Relaxed structures: PtNiGeSi

Films of PtNiGeSi with (100) faces were cut to different thicknesses. Each has the bulk's composition, and bare surfaces. Indices refer to the conventional cell of the ordered crystal (Pmn21). The in-plane lattice was held at the bulk's, and all atoms relaxed.

The (100) surface of PtNiGeSi (Pmn21), 7.1 Å film, relaxed in PBEsol (GPAW):
16
Lattice="5.4533 0 0 0 5.8816 0 0 0 18.2894" pbc="T T F"
Ge 5.013 0.494 6.447
Si 2.291 2.639 6.59
Pt 4.138 4.051 6.611
Ni 1.398 4.704 6.792
Pt 1.405 1.098 8.158
Ni 4.02 1.769 8.268
Si 3.106 5.362 8.261
Ge 0.317 3.408 8.356
Ge 5.136 0.468 9.933
Si 2.347 2.421 10.028
Ni 1.434 4.71 10.021
Pt 4.049 4.039 10.131
Ni 4.056 1.763 11.497
Pt 1.316 1.111 11.679
Si 3.163 5.58 11.7
Ge 0.44 3.435 11.843
